Computed properties of Cs2Pd2PtS4 (Fmmm)

Cs2Pd2PtS4 was derived from Cs2Pt3S4 (Fmmm) by replacing 66.7% of the Pt by Pd in an ordered pattern.

VASP relaxed the cell in PBEsol, with PBE PAW potentials (S, Pd, Cs_sv, Pt), a 450 eV cutoff, Gaussian smearing of 0.02 eV. That geometry also served for r2SCAN (GPAW). A copy was also relaxed with the machine-learned potential PET-MAD-S 1.6.

Computing times, on virtual CPUs of a shared server
Method | k-points | One run
PBEsol (VASP) | 5×5×5 | not given
r2SCAN (GPAW) | 5×5×5 | 15 min on 2 CPUs
PET-MAD-S 1.6 | n/a | under 1 s on 1 CPU
One run is the wall time to compute the 9-atom cell from scratch, at fixed geometry with those k-points, plus any analysis of its bands, orbitals and charges, which differs between methods.

Spin-orbit coupling is left out of the properties listed below, though the crystal holds Pt. The formation energy's elemental references include the S8 molecule.

The crystal is orthorhombic (Fmmm). Its primitive cell in fractional coordinates:
a, b, c = 8.815, 7.623, 6.249 Å; α, β, γ = 78.22°, 57.84°, 43.94°
S 0.0583 0.7269 0.2731
S 0.7269 0.0583 0.9417
S 0.9417 0.2731 0.7269
S 0.2731 0.9417 0.0583
Cs 0.6569 0.6569 0.3431
Cs 0.3431 0.3431 0.6569
Pd 0.5 0.5 0
Pd 0 0 0.5
Pt 0 0 0

Property | Method and value
Band gap (eV) | PBEsol gives 1.28, r2SCAN gives 1.56
Formation energy (eV/atom) | PBEsol gives −0.803, PET-MAD-S 1.6 gives −0.924
Volume per atom (Å³) | PBEsol gives 26.11, PET-MAD-S 1.6 gives 27.21
Mean static permittivity | PBEsol gives 9.8
Bulk modulus (GPa) | PBEsol gives 23, PET-MAD-S 1.6 gives 25
Harmonic-mean electron mass (m_e) | PBEsol gives 1.412
Long-wavelength refractive index | PBEsol gives 2.54
Shear modulus (GPa) | PBEsol gives 10, PET-MAD-S 1.6 gives 10

In PBEsol the gap is indirect; the valence edge is mainly Pd d and Pt d; the conduction edge is mainly Pd d and S p.

At 0 K, PBEsol finds no imaginary vibration at the zone centre.